Relaxed structures from a DFT study of Cu on Sr's site in SrTiO3 (Pm-3m)

They can include metastable forms and reference structures, such as a clean host or a free molecule. Learned potentials proposed many of the starting structures, and made any amorphous part.

A periodic cell (1 Cu, 36 O, 11 Sr and 12 Ti atoms, charge -1), relaxed in r2SCAN:
60
Lattice="3.9067 7.8133 3.9067 3.9067 3.9067 -7.8133 -3.9067 7.8133 -3.9067" pbc="T T T"
O -0.002 9.711 -9.707
O 2.013 11.72 -9.696
O 1.887 5.925 -7.797
Sr 3.898 7.797 -7.82
O 1.958 9.745 -7.806
Sr 0 11.723 -7.849
Sr 3.908 11.719 -7.811
O 1.959 13.697 -7.809
Sr 3.892 15.642 -7.826
Ti 1.99 5.832 -5.893
O -0.004 5.857 -5.853
Ti -1.948 9.768 -5.859
O 0.002 9.78 -5.873
Ti 1.957 9.754 -5.876
O 3.911 9.756 -5.866
O 1.959 11.721 -5.875
Ti 1.952 13.677 -5.88
O 3.908 13.683 -5.864
O 1.897 3.906 -5.802
O 3.907 5.915 -5.811
O -1.926 7.813 -5.843
O 1.935 7.818 -5.83
Ti 5.862 9.749 -5.848
O 5.839 11.72 -5.834
Ti 5.851 13.688 -5.844
O 1.941 15.623 -5.831
O -1.894 5.808 -3.889
O 1.937 5.859 -3.898
Sr -0.009 7.804 -3.916
Sr 3.898 7.806 -3.919
O 5.8 9.703 -3.893
O -1.882 9.821 -3.897
O 1.95 9.786 -3.905
Sr 0.01 11.729 -3.902
Sr 3.928 11.716 -3.914
O 1.953 13.663 -3.898
Sr 3.898 15.632 -3.912
O -1.943 3.9 -1.951
O 1.955 3.905 -1.954
Ti -1.988 5.891 -1.989
Ti 1.93 5.853 -1.966
O 3.907 5.858 -1.958
O 1.952 7.815 -1.95
Ti -1.98 9.736 -1.997
Ti 1.942 9.774 -1.957
Ti 5.888 9.8 -1.99
O -1.943 11.725 -1.955
O 0.002 1.955 -1.92
O 0.005 5.853 -1.928
O 0.006 9.773 -1.936
O 3.899 9.758 -1.943
O 1.963 11.721 -1.942
O 0.006 13.675 -1.924
Ti 1.977 13.667 -1.941
Sr 3.917 7.821 -0.117
O 1.975 5.87 0.005
O 1.968 9.757 0.01
O 5.842 9.762 0.015
Sr 3.908 11.712 0.003
Cu 3.901 7.805 2.922

A periodic cell (1 Cu, 78 O, 25 Sr and 26 Ti atoms, charge -1), relaxed in r2SCAN:
130
Lattice="11.72 3.9067 0 0 11.72 -3.9067 3.9067 0 11.72" pbc="T T T"
Ti 1.919 9.796 -1.993
Ti 5.847 9.766 -1.957
O 7.813 9.757 -1.963
Ti 9.765 9.782 -1.957
O 5.86 11.717 -1.959
Ti 9.793 13.706 -1.994
O 1.964 7.808 -1.944
O 3.912 9.757 -1.942
O 2.008 11.718 -1.904
O 9.759 11.715 -1.941
O 11.72 13.62 -1.911
O 7.811 13.664 -1.946
O 2.02 2.011 0.005
Sr 3.914 3.909 0.006
Sr 7.841 3.906 0
O 1.954 5.851 -0.003
O 5.873 5.863 -0.007
O 9.706 5.922 0.004
Sr 3.897 7.823 -0.012
Sr 7.818 7.817 -0.003
Sr 11.722 7.789 -0.004
O 1.957 9.757 0.001
O 5.872 9.768 -0.001
O 9.766 9.753 -0.002
Sr 3.904 11.721 -0.02
Sr 7.828 11.73 -0.017
Sr 11.719 11.722 -0.009
O 9.763 13.669 0.001
Ti 1.93 1.92 1.915
Ti 5.865 1.953 1.948
O 5.867 3.91 1.947
Ti 1.962 5.842 1.948
Ti 9.804 5.828 1.912
O 3.914 5.867 1.945
Ti 5.881 5.86 1.947
Ti 1.952 9.758 1.933
O 3.913 9.771 1.949
O 11.725 9.766 1.949
O 1.957 11.719 1.945
Ti 9.771 13.67 1.932
O 3.916 1.959 1.963
O 1.966 3.91 1.962
O 9.716 3.907 1.998
O 7.813 5.873 1.964
O 11.724 5.912 1.995
O 1.956 7.811 1.958
O 5.864 7.818 1.953
O 9.762 7.817 1.968
Ti 9.775 9.749 1.951
Ti 5.87 9.765 1.95
O 7.816 9.772 1.96
O 5.86 11.722 1.951
O 9.77 11.717 1.951
O 11.724 13.675 1.954
Sr 3.904 11.722 3.821
O 1.959 1.963 3.909
O 5.867 1.956 3.909
Sr 3.9 3.893 3.885
Sr 7.823 3.906 3.891
Sr 11.723 3.906 3.864
O 1.956 5.856 3.906
O 5.855 5.857 3.904
O 9.767 5.864 3.907
Sr 3.907 7.812 3.892
Sr 7.831 7.801 3.894
Sr 11.724 7.805 3.895
O 5.853 9.774 3.907
O 9.777 9.772 3.907
Sr 7.82 11.721 3.898
Sr 11.726 11.722 3.898
O 9.771 13.673 3.9
O 13.687 13.684 3.906
Ti 9.767 5.857 5.837
Ti 13.673 5.86 5.84
O 5.854 7.815 5.84
O 7.817 9.765 5.842
O 13.684 11.722 5.842
O 11.721 13.671 5.842
O 3.911 1.953 5.857
Ti 5.865 1.957 5.855
O 7.813 1.954 5.867
O 5.861 3.909 5.862
O 9.768 3.906 5.857
O 3.909 5.859 5.86
Ti 5.86 5.864 5.853
O 7.812 5.863 5.855
O 11.723 5.861 5.864
O 9.772 7.815 5.86
O 13.676 7.816 5.868
O 3.91 9.767 5.872
Ti 5.869 9.766 5.87
Ti 9.77 9.766 5.856
O 11.723 9.772 5.86
Ti 13.679 9.768 5.857
O 5.884 11.721 5.862
O 9.765 11.72 5.859
Ti 9.768 13.674 5.851
Ti 13.671 13.673 5.866
Cu 3.905 11.704 6.887
O 5.851 1.948 7.815
Sr 3.907 3.909 7.811
Sr 7.815 3.908 7.81
Sr 11.724 3.907 7.799
O 5.861 5.871 7.807
O 9.764 5.858 7.807
O 13.689 5.851 7.812
Sr 3.907 7.844 7.814
Sr 7.817 7.811 7.815
Sr 11.724 7.811 7.813
O 5.924 9.709 7.817
O 9.761 9.767 7.809
O 13.678 9.782 7.807
Sr 7.791 11.723 7.813
Sr 11.717 11.723 7.82
O 13.615 13.614 7.816
O 7.817 1.958 9.748
O 5.852 3.908 9.749
O 11.722 5.86 9.746
O 13.686 7.814 9.743
O 3.911 1.948 9.785
Ti 5.865 1.959 9.78
O 9.774 3.906 9.764
O 13.657 3.908 9.775
O 3.908 5.863 9.763
Ti 5.858 5.876 9.764
O 7.816 5.85 9.763
Ti 9.768 5.858 9.759
Ti 13.674 5.867 9.775
O 9.767 7.81 9.761
O 9.769 1.954 11.712

A periodic cell (1 Cu, 36 O, 11 Sr and 12 Ti atoms, atomic moments summing to 1 μB), relaxed in r2SCAN:
60
Lattice="3.9067 7.8133 3.9067 3.9067 3.9067 -7.8133 -3.9067 7.8133 -3.9067" pbc="T T T"
O 2.021 11.747 -9.641
O 1.784 9.68 -7.87
O -1.763 9.965 -7.886
Sr 0.01 11.748 -7.899
O 2.055 6.186 -7.84
O 2.062 13.798 -7.804
O 3.93 17.713 -6.292
O 3.93 9.806 -6.065
Ti 1.965 5.852 -5.99
O 1.975 11.735 -5.971
Ti 5.806 9.711 -5.907
Ti -1.991 9.759 -5.878
Ti 1.904 9.753 -5.946
Ti 1.93 13.648 -5.91
O 3.947 5.97 -5.758
O 0.031 9.808 -5.777
O 1.953 7.847 -5.746
O 3.937 13.632 -5.737
O 2.03 15.649 -5.7
O 6.008 11.741 -5.468
Sr 0.02 7.861 -3.956
Sr -0.002 11.694 -3.97
O 1.877 5.706 -3.949
O -1.605 5.974 -3.932
Sr 3.834 7.774 -3.94
O 5.599 9.526 -3.915
O -1.978 9.715 -3.939
O 2.08 9.884 -3.905
Cu 7.197 11.111 -3.927
Sr 3.852 11.707 -3.942
O 1.776 13.564 -3.86
Sr 3.915 15.605 -3.94
O 6.027 11.743 -2.372
Ti -1.971 5.883 -2.086
O 3.939 5.888 -2.078
O 1.993 7.817 -2.092
O -1.843 11.752 -2.106
O 3.961 13.618 -2.131
O 2.068 15.666 -2.146
Ti 1.941 5.855 -2.019
Ti -2.007 9.715 -2.049
Ti 5.794 9.713 -1.972
O 0.028 9.757 -2.047
Ti 1.912 9.779 -1.989
Ti 1.937 13.716 -1.948
O 2.006 3.942 -1.836
O 0.046 5.863 -1.806
O 3.931 9.844 -1.796
O 1.912 11.736 -1.81
O 0.034 13.839 -1.552
Sr 0.022 3.911 -0.072
Sr -0.029 7.817 -0.065
O 2.151 6.036 0.044
Sr 3.909 7.824 0.017
O 1.861 9.566 0.038
Sr -0.027 11.672 -0.043
Sr 3.88 11.741 -0.018
O 3.954 9.861 1.763
O 1.92 11.76 1.77
Ti 1.958 9.756 1.958

A periodic cell (1 Cu, 36 O, 11 Sr and 12 Ti atoms, atomic moments summing to 0.9 μB), relaxed in r2SCAN:
60
Lattice="3.9067 7.8133 3.9067 3.9067 3.9067 -7.8133 -3.9067 7.8133 -3.9067" pbc="T T T"
Ti 1.998 9.714 -9.702
Ti 1.992 13.758 -9.69
O -0.036 9.799 -9.586
O 1.99 11.73 -9.642
Sr -0.029 7.844 -7.792
Sr 3.914 7.772 -7.778
O 2.107 9.658 -7.84
Sr -0.001 11.724 -7.759
Sr 3.909 11.74 -7.765
O 1.702 13.785 -7.83
Sr 3.903 15.698 -7.763
O 3.902 5.538 -6.226
O 5.696 7.802 -5.957
O -0.003 9.708 -6.01
O 1.877 11.724 -5.974
O 3.846 13.684 -6.032
Ti 1.954 5.83 -5.844
O 2.062 7.782 -5.793
Ti -1.952 9.753 -5.815
Ti 1.977 9.789 -5.805
Ti 5.884 9.82 -5.784
O 5.793 11.729 -5.835
Ti 5.897 13.639 -5.789
Ti 1.97 13.709 -5.821
O 1.921 15.63 -5.761
O -0.047 5.928 -5.66
O 3.868 9.838 -5.709
O 2.151 5.798 -3.957
Sr 0.036 3.876 -3.884
O -2.322 6.266 -3.896
Sr 0.039 7.825 -3.884
O 5.917 9.649 -3.914
O -1.781 9.678 -3.931
O 1.779 9.878 -3.897
Sr -0.01 11.738 -3.906
Sr 3.915 11.732 -3.874
O 2.071 13.564 -3.898
O 5.601 13.807 -3.938
Sr 3.883 7.878 -3.832
Cu -3.256 7.872 -3.292
O -0.039 5.821 -2.203
O -0.066 13.603 -2.164
O 1.916 15.647 -2.164
O 3.845 9.752 -2.072
O 1.857 7.828 -2.038
O 5.694 11.714 -2.015
O 1.971 3.905 -1.9
Ti 1.964 5.874 -1.899
Ti 1.975 9.804 -1.876
Ti 5.895 9.817 -1.915
Ti 1.92 13.743 -1.921
O -0.037 2.02 -1.841
O 3.862 5.902 -1.781
O -0.049 9.863 -1.783
O 1.947 11.782 -1.751
O 1.728 5.92 -0.029
Sr 3.903 7.84 0.037
O 2.05 9.664 0
O 5.7 9.861 -0.016
O 1.896 11.753 1.769

A periodic cell (1 Cu, 36 O, 11 Sr and 12 Ti atoms, charge +1), relaxed in HSE06:
60
Lattice="3.9067 7.8133 3.9067 3.9067 3.9067 -7.8133 -3.9067 7.8133 -3.9067" pbc="T T T"
Ti 1.858 9.82 -9.821
Ti 1.852 13.62 -9.775
O 1.992 7.77 -9.709
O 0.075 9.671 -9.654
O 1.983 15.673 -9.692
Sr 3.845 11.721 -7.852
O 2.168 5.713 -7.809
O 2.049 9.776 -7.788
Sr -0.03 11.711 -7.822
O 2.032 13.664 -7.784
O 2.161 3.908 -6.007
O -1.879 7.824 -5.907
O 1.988 7.788 -5.919
O 0.046 9.748 -5.895
Ti 1.882 9.777 -5.93
O 1.937 11.724 -5.855
O 0.036 13.72 -5.868
Ti 1.889 13.661 -5.888
O 1.996 15.656 -5.917
Ti 1.91 5.927 -5.8
Ti -2.049 9.735 -5.787
O 3.968 9.819 -5.775
O 3.977 13.624 -5.804
O 3.974 5.962 -5.73
O 1.987 2.025 -3.94
O -1.882 5.799 -3.901
O 1.958 5.793 -3.932
Sr -0.096 7.831 -3.899
Sr 3.854 7.816 -3.882
O 1.942 9.743 -3.908
O -1.894 9.837 -3.887
O 6.069 9.919 -3.901
Sr -0.035 11.703 -3.927
Sr 3.566 11.727 -3.901
Cu 6.351 11.72 -3.906
O 1.98 13.698 -3.922
Sr 3.849 15.62 -3.904
O 0.073 2.062 -2.051
O 0.057 13.586 -2.052
O 0.047 5.843 -1.959
Ti 1.883 5.834 -1.96
O 1.982 7.809 -1.988
Ti 1.871 9.743 -2.01
O 3.981 9.797 -1.987
O 3.994 13.635 -2.006
O 2.042 3.942 -1.904
O -1.893 7.814 -1.9
Ti 5.823 9.702 -1.867
O 0.035 9.778 -1.938
O 1.991 11.695 -1.937
Ti 1.843 13.71 -1.935
Sr -0.036 3.872 -0.037
O 1.946 5.932 0.033
Sr 3.876 7.792 0.035
O 1.973 9.69 0.025
Sr 3.848 11.729 -0.012
Sr -0.028 11.753 -0.043
Ti 1.901 5.785 1.897
Ti 1.914 9.837 1.871
O 2.163 7.815 2.108

A periodic cell (1 Cu, 36 O, 11 Sr and 12 Ti atoms, net moment 1 μB), relaxed in HSE06:
60
Lattice="3.9067 7.8133 3.9067 3.9067 3.9067 -7.8133 -3.9067 7.8133 -3.9067" pbc="T T T"
Ti 1.867 9.812 -9.826
Ti 1.86 13.625 -9.793
O 1.981 7.79 -9.737
O 0.069 9.697 -9.672
O 1.974 15.654 -9.728
O 2.107 5.803 -7.804
Sr 3.866 7.78 -7.844
O -1.92 9.8 -7.829
O 2.031 9.766 -7.792
Sr -0.041 11.709 -7.836
Sr 3.87 11.721 -7.832
O 2.017 13.674 -7.79
Sr 3.867 15.658 -7.847
O 2.088 3.909 -5.913
O 0.068 5.851 -5.886
O -1.888 7.82 -5.908
O 1.997 7.803 -5.878
O 0.043 9.748 -5.879
Ti 5.808 9.713 -5.897
Ti 1.888 9.767 -5.922
O 1.948 11.723 -5.854
O 0.034 13.719 -5.861
Ti 1.897 13.669 -5.889
O 2.003 15.641 -5.882
Ti 1.907 5.902 -5.827
O 3.969 5.934 -5.751
Ti -2.043 9.73 -5.81
O 3.953 9.813 -5.801
O 3.961 13.633 -5.82
O -1.883 5.81 -3.902
O 1.962 5.833 -3.916
Sr -0.069 7.821 -3.908
Sr 3.869 7.822 -3.896
O -1.893 9.823 -3.896
O 1.957 9.759 -3.901
O 6.004 9.823 -3.898
Sr -0.036 11.711 -3.923
Sr 3.639 11.728 -3.905
Cu 6.492 11.717 -3.904
O 1.989 13.681 -3.912
Sr 3.867 15.613 -3.913
O 0.066 2.053 -2.037
O 0.042 5.838 -1.954
Ti 1.891 5.835 -1.963
O 1.969 7.815 -1.965
Ti 1.877 9.754 -1.991
O 3.963 9.769 -1.968
O 0.053 13.588 -2.035
O 2.038 3.929 -1.933
O -1.874 7.815 -1.897
Ti 5.822 9.722 -1.89
O 0.032 9.792 -1.94
O 2.014 11.708 -1.941
Ti 1.849 13.709 -1.939
O 1.953 5.896 0.018
Sr 3.866 7.801 0.033
O 1.971 9.732 0.017
Sr 3.867 11.724 -0.017
Ti 1.913 9.819 1.896
O 2.113 7.816 2.018

A periodic cell (1 Cu, 36 O, 11 Sr and 12 Ti atoms, charge -1), relaxed in HSE06:
60
Lattice="3.9067 7.8133 3.9067 3.9067 3.9067 -7.8133 -3.9067 7.8133 -3.9067" pbc="T T T"
O 1.989 11.681 -9.699
O -0.008 9.699 -9.632
O 2.058 9.704 -7.814
Sr 0.01 11.736 -7.846
O 1.814 13.697 -7.832
O 3.894 5.818 -6.02
O -0.014 9.769 -5.998
O 3.895 13.678 -6.001
Ti 1.947 5.85 -5.881
Ti -1.917 9.76 -5.871
Ti 1.99 9.769 -5.887
O 1.961 11.698 -5.909
O 5.779 11.68 -5.875
O 1.929 7.784 -5.825
O 3.884 9.719 -5.767
O -0.006 13.644 -5.756
Ti 1.958 13.689 -5.849
O 1.929 15.598 -5.823
O -0.006 5.826 -5.746
Sr 0.002 3.916 -3.907
O 2.073 5.817 -3.919
Sr 0.005 7.814 -3.91
Sr 3.91 7.815 -3.906
O -1.776 9.734 -3.916
O 5.905 9.657 -3.913
O 1.825 9.782 -3.909
Sr 0.016 11.722 -3.917
Sr 3.918 11.725 -3.909
O 2.066 13.61 -3.918
O 5.674 13.706 -3.907
Sr 3.911 15.628 -3.917
O 0.002 5.84 -2.058
O 3.89 9.748 -2.066
O -0.008 13.625 -2.095
Ti -1.98 5.924 -2
O 1.944 7.796 -1.99
Ti -1.922 9.801 -1.957
Ti 1.985 9.781 -1.962
Ti 5.901 9.807 -1.983
O -1.963 11.684 -2.001
O 2.01 15.592 -2.03
O 1.927 3.879 -1.938
Ti 1.95 5.862 -1.946
O 1.941 11.697 -1.931
O 5.809 11.681 -1.943
Ti 1.942 13.712 -1.923
O -0.012 1.885 -1.803
O -0.008 9.752 -1.817
Cu 0.079 0.775 0.002
Sr 0.015 3.96 -0.008
O 1.847 5.864 -0.014
Sr 0.013 7.816 0
Sr 3.924 7.825 0.013
O 2.081 9.717 0.006
O 5.727 9.773 0.002
Sr 0.012 11.737 0.002
O 1.89 13.637 -0.002
O 1.972 11.678 1.923
Ti 2.01 5.926 1.996
Ti 1.961 9.789 1.959

A periodic cell (1 Cu, 36 O, 11 Sr and 12 Ti atoms, charge +1), relaxed in DD-RSH-CAM:
60
Lattice="3.9067 7.8133 3.9067 3.9067 3.9067 -7.8133 -3.9067 7.8133 -3.9067" pbc="T T T"
Ti 1.863 9.818 -9.82
Ti 1.855 13.622 -9.776
O 1.997 7.772 -9.712
O 0.076 9.671 -9.663
O 1.986 15.673 -9.695
O 2.16 5.694 -7.808
O 2.041 9.778 -7.792
Sr -0.025 11.706 -7.82
Sr 3.847 11.725 -7.848
O 2.024 13.663 -7.789
O 2.151 3.908 -6.024
O 0.085 5.827 -5.901
O -1.884 7.824 -5.909
O 1.989 7.786 -5.918
O 0.048 9.751 -5.887
Ti 1.884 9.772 -5.929
O 0.038 13.715 -5.871
Ti 1.893 13.664 -5.891
O 1.993 15.656 -5.917
Ti 1.914 5.926 -5.798
Ti -2.042 9.739 -5.79
O 3.965 9.812 -5.787
O 1.942 11.722 -5.849
O 3.975 13.634 -5.809
O 3.972 5.959 -5.738
O 1.991 2.018 -3.94
O -1.883 5.799 -3.903
O 1.963 5.794 -3.93
Sr -0.097 7.833 -3.902
Sr 3.857 7.814 -3.886
O -1.896 9.833 -3.89
O 1.949 9.753 -3.907
O 6.059 9.938 -3.902
Sr -0.044 11.705 -3.924
Sr 3.554 11.735 -3.896
Cu 6.337 11.721 -3.902
O 1.98 13.695 -3.923
Sr 3.851 15.622 -3.898
O 0.074 2.057 -2.046
O 0.049 5.848 -1.958
Ti 1.891 5.837 -1.958
O 1.983 7.809 -1.988
Ti 1.871 9.741 -1.999
O 3.979 9.79 -1.986
O 0.054 13.592 -2.046
O 2.031 3.939 -1.911
O -1.891 7.813 -1.901
Ti 5.83 9.703 -1.867
O 0.034 9.769 -1.943
O 1.989 11.696 -1.943
Ti 1.842 13.714 -1.933
Sr -0.032 3.873 -0.038
O 1.953 5.931 0.032
Sr 3.88 7.792 0.037
O 1.978 9.694 0.027
Sr -0.023 11.748 -0.046
Sr 3.848 11.728 -0.013
Ti 1.904 5.787 1.895
Ti 1.918 9.838 1.873
O 2.156 7.816 2.131

A periodic cell (1 Cu, 36 O, 11 Sr and 12 Ti atoms, net moment 1 μB), relaxed in DD-RSH-CAM:
60
Lattice="3.9067 7.8133 3.9067 3.9067 3.9067 -7.8133 -3.9067 7.8133 -3.9067" pbc="T T T"
Ti 1.873 9.808 -9.82
Ti 1.867 13.629 -9.791
O 1.978 7.787 -9.74
O 0.069 9.7 -9.682
O 1.975 15.656 -9.738
Sr 3.86 7.776 -7.852
Sr 3.862 15.662 -7.85
O 2.089 5.801 -7.802
O -1.921 9.795 -7.833
O 2.017 9.766 -7.789
Sr -0.042 11.705 -7.838
Sr 3.865 11.718 -7.833
O 2.009 13.673 -7.789
O 2.075 3.908 -5.917
O 0.073 5.861 -5.873
O -1.893 7.82 -5.904
O 1.993 7.804 -5.878
O 0.049 9.749 -5.872
Ti 5.815 9.714 -5.899
Ti 1.896 9.768 -5.915
O 1.957 11.723 -5.852
O 0.038 13.71 -5.862
Ti 1.903 13.67 -5.888
O 1.993 15.64 -5.881
Ti 1.913 5.904 -5.821
O 3.971 5.931 -5.763
Ti -2.034 9.734 -5.815
O 3.957 9.797 -5.818
O 3.963 13.647 -5.832
O -1.889 5.815 -3.901
O 1.968 5.837 -3.912
Sr -0.069 7.822 -3.907
Sr 3.875 7.821 -3.9
O -1.894 9.819 -3.898
O 1.967 9.765 -3.897
O 5.99 9.83 -3.9
Sr -0.039 11.709 -3.925
Sr 3.637 11.733 -3.9
Cu 6.506 11.72 -3.903
O 1.989 13.676 -3.913
Sr 3.859 15.616 -3.91
O 0.069 2.043 -2.031
O 0.046 5.844 -1.954
Ti 1.898 5.838 -1.96
O 1.97 7.815 -1.963
Ti 1.886 9.753 -1.983
O 3.967 9.761 -1.96
O 0.058 13.596 -2.029
O 2.022 3.93 -1.938
O -1.877 7.814 -1.901
Ti 5.828 9.72 -1.891
O 0.039 9.783 -1.944
O 2.004 11.706 -1.948
Ti 1.858 13.708 -1.938
O 1.959 5.889 0.019
Sr 3.864 7.799 0.04
O 1.969 9.736 0.019
Sr 3.86 11.727 -0.017
Ti 1.918 9.818 1.896
O 2.097 7.816 2.023

A periodic cell (1 Cu, 36 O, 11 Sr and 12 Ti atoms, charge -1), relaxed in DD-RSH-CAM:
60
Lattice="3.9067 7.8133 3.9067 3.9067 3.9067 -7.8133 -3.9067 7.8133 -3.9067" pbc="T T T"
O -0.006 9.696 -9.656
O 1.988 11.681 -9.712
Sr 0.01 7.815 -7.82
O 2.024 9.718 -7.811
Sr 0.01 11.734 -7.838
O 1.851 13.683 -7.828
O 3.896 5.844 -5.965
O -0.015 9.761 -5.952
O 3.895 13.664 -5.956
Ti 1.957 5.856 -5.874
Ti -1.926 9.762 -5.87
Ti 1.983 9.771 -5.884
O 1.958 11.697 -5.892
O 5.792 11.68 -5.884
O -0.002 5.827 -5.785
O 1.934 7.789 -5.839
O 3.882 9.73 -5.794
O -0.005 13.649 -5.786
Ti 1.957 13.689 -5.85
O 1.936 15.597 -5.836
Sr 0.004 3.916 -3.912
O 2.039 5.825 -3.916
Sr 0.005 7.819 -3.914
Sr 3.917 7.82 -3.905
O -1.83 9.743 -3.916
O 5.881 9.676 -3.913
O 1.864 9.773 -3.909
Sr 0.013 11.726 -3.912
Sr 3.92 11.735 -3.903
O 2.029 13.625 -3.92
O 5.726 13.69 -3.908
O -0.007 13.62 -2.069
O 0.005 5.84 -2.032
Ti -1.974 5.918 -1.995
O 1.948 7.794 -1.978
O 3.889 9.749 -2.037
Ti -1.932 9.797 -1.957
Ti 1.979 9.779 -1.965
Ti 5.897 9.805 -1.982
O -1.963 11.682 -1.988
O 2.001 15.595 -2.02
O -0.009 1.916 -1.859
O 1.933 3.883 -1.948
Ti 1.951 5.864 -1.944
O -0.009 9.744 -1.867
O 1.944 11.691 -1.94
O 5.814 11.687 -1.935
Ti 1.944 13.708 -1.924
Cu 0.052 0.71 0.001
Sr 0.014 3.958 -0.008
O 1.876 5.858 -0.016
Sr 0.012 7.821 -0.004
Sr 3.923 7.832 0.009
O 2.042 9.73 0.001
O 5.764 9.764 0.002
Sr 0.009 11.734 -0.003
O 1.926 13.622 -0.002
O 1.961 11.678 1.93
Ti 2.004 5.916 1.988
Ti 1.966 9.789 1.957

A periodic cell (36 O, 12 Sr and 12 Ti atoms), relaxed in DD-RSH-CAM:
60
Lattice="3.9067 7.8133 3.9067 3.9067 3.9067 -7.8133 -3.9067 7.8133 -3.9067" pbc="T T T"
O 1.941 11.712 -9.754
O -0.006 9.754 -9.724
Sr 3.906 3.917 -7.81
Sr 0.004 7.818 -7.809
O 1.99 9.744 -7.812
Sr 0 11.731 -7.811
O 1.9 13.679 -7.816
Ti 1.958 5.872 -5.857
O 3.9 5.859 -5.908
Ti -1.944 9.779 -5.855
O -0.013 9.761 -5.908
Ti 1.964 9.78 -5.865
O 1.952 11.707 -5.876
Ti 1.955 13.688 -5.856
O 3.898 13.669 -5.908
O -0.006 5.845 -5.816
O 1.939 7.803 -5.848
O 3.892 9.755 -5.812
O 5.847 11.711 -5.849
O -0.006 13.661 -5.814
O 1.942 15.616 -5.85
Sr 0.005 3.914 -3.9
O 1.993 5.839 -3.909
Sr 0.008 7.821 -3.905
Sr 3.909 7.818 -3.908
O -1.914 9.745 -3.908
O 5.9 9.748 -3.909
O 1.897 9.773 -3.904
Sr 0.002 11.723 -3.911
Sr 3.914 11.729 -3.907
O 1.991 13.652 -3.91
O 5.809 13.679 -3.908
Ti -1.949 5.873 -1.955
O -0.006 5.856 -1.998
Ti 1.955 5.872 -1.95
O 1.951 7.801 -1.967
Ti -1.947 9.775 -1.951
Ti 1.96 9.779 -1.959
O 3.895 9.764 -2.002
O 5.856 11.71 -1.968
O -0.007 13.674 -2.002
Ti 1.96 13.684 -1.952
O 1.949 15.618 -1.968
O -0.008 1.938 -1.912
O 1.94 3.897 -1.943
O -0.012 9.757 -1.905
Ti 5.866 9.779 -1.949
O 1.94 11.71 -1.94
Sr 0.005 3.91 -0.002
O 1.902 5.866 -0.003
Sr 0.006 7.825 -0.004
Sr 3.906 7.826 0
O 1.993 9.747 0
O 5.809 9.769 -0.003
Sr 0.003 11.724 -0.001
O 1.904 13.68 -0.002
O 1.95 3.899 1.939
O 1.949 11.713 1.94
Ti 1.962 5.868 1.955
Ti 1.958 9.779 1.953

A periodic cell (1 Cu, 36 O, 11 Sr and 12 Ti atoms, charge +1), relaxed in r2SCAN:
60
Lattice="3.9067 7.8133 3.9067 3.9067 3.9067 -7.8133 -3.9067 7.8133 -3.9067" pbc="T T T"
Ti 1.871 9.817 -9.818
Ti 1.864 13.623 -9.777
O 1.981 7.782 -9.706
O 1.969 15.661 -9.69
O 0.052 9.672 -9.648
O 2.172 5.721 -7.811
O 2.05 9.774 -7.801
Sr -0.007 11.709 -7.826
Sr 3.858 11.724 -7.841
O 2.03 13.668 -7.79
O 2.156 3.908 -5.996
O -1.886 7.821 -5.908
O 1.98 7.794 -5.927
O 0.023 9.75 -5.895
Ti 1.891 9.774 -5.921
O 1.932 11.722 -5.852
Ti 1.901 13.661 -5.883
O 1.991 15.65 -5.918
Ti 1.923 5.923 -5.803
Ti -2.036 9.738 -5.797
O 3.95 9.826 -5.77
O 3.963 13.618 -5.798
O 3.949 5.961 -5.724
O 1.974 2.025 -3.925
O -1.887 5.797 -3.907
O 1.942 5.787 -3.928
Sr -0.094 7.831 -3.9
Sr 3.865 7.82 -3.886
O 1.937 9.744 -3.921
O -1.903 9.841 -3.887
O 6.07 9.909 -3.896
Sr -0.014 11.704 -3.923
Sr 3.607 11.732 -3.899
Cu 6.386 11.72 -3.9
O 1.974 13.703 -3.921
Sr 3.867 15.617 -3.899
O 0.05 2.067 -2.054
O 0.032 13.579 -2.053
O 0.025 5.841 -1.96
Ti 1.894 5.841 -1.961
O 3.924 5.908 -1.965
O 1.977 7.808 -1.989
Ti 1.879 9.748 -2.004
O 3.961 9.794 -1.996
O 3.969 13.634 -2.01
O 2.037 3.933 -1.907
O -1.894 7.813 -1.899
Ti 5.839 9.707 -1.867
O 0.012 9.781 -1.945
O 1.993 11.699 -1.94
Ti 1.854 13.705 -1.938
Sr -0.018 3.873 -0.035
O 1.934 5.931 0.027
Sr 3.895 7.792 0.037
O 1.967 9.689 0.013
Sr -0.005 11.749 -0.041
Sr 3.861 11.728 -0.017
Ti 1.915 5.791 1.901
Ti 1.93 9.834 1.876
O 2.171 7.814 2.105

A periodic cell (1 Cu, 36 O, 11 Sr and 12 Ti atoms, atomic moments summing to 0.9 μB), relaxed in r2SCAN:
60
Lattice="3.9067 7.8133 3.9067 3.9067 3.9067 -7.8133 -3.9067 7.8133 -3.9067" pbc="T T T"
O 2.046 11.692 -9.659
Sr 0.015 11.737 -7.858
Cu 3.909 5.206 -7.807
Sr 0.011 7.831 -7.821
O 1.943 9.722 -7.808
O 1.938 13.714 -7.819
O 3.905 5.728 -5.91
O 1.965 7.774 -5.865
O 3.894 9.748 -5.866
Ti -1.906 9.773 -5.913
Ti 1.979 9.795 -5.867
O 1.952 11.709 -5.912
O 5.771 11.686 -5.932
Ti 1.899 5.864 -5.812
O -0.008 9.768 -5.829
Ti 1.935 13.709 -5.819
O 3.909 13.679 -5.841
O 1.943 15.603 -5.822
O 3.905 17.512 -5.81
Sr -0.005 3.927 -3.898
O 1.98 5.838 -3.912
Sr -0.037 7.834 -3.894
Sr 3.908 7.841 -3.895
O -2.006 9.619 -3.906
O 5.814 9.681 -3.91
O 1.953 9.765 -3.917
Sr 0.009 11.748 -3.903
Sr 3.931 11.738 -3.897
O 1.944 13.603 -3.915
O 5.914 13.552 -3.906
O 2.04 15.582 -2.054
O 0.003 5.826 -1.957
O 3.895 5.839 -1.956
Ti -1.98 5.937 -1.984
O 1.913 7.799 -1.969
O 3.897 9.709 -1.959
O -0.007 9.793 -1.974
Ti 1.996 9.806 -1.974
Ti 5.898 9.821 -1.995
O -0.004 13.604 -1.996
O 3.92 13.648 -1.981
O -1.924 3.86 -1.936
O 1.929 3.865 -1.924
Ti 1.95 5.895 -1.931
Ti -1.905 9.811 -1.908
O 1.979 11.697 -1.948
O 5.768 11.674 -1.879
Ti 1.914 13.734 -1.919
Sr 0 4.127 -0.001
O 1.95 5.854 -0.011
Sr 0.006 7.839 0.004
Sr 3.919 7.832 0.019
O 1.968 9.756 0.003
O 5.831 9.756 0.015
Sr 0.004 11.788 0.003
O 2.005 13.618 0
O 1.9 3.878 1.889
Ti 1.919 9.792 1.917
Ti 1.993 5.937 1.991
O 3.905 9.628 2.008
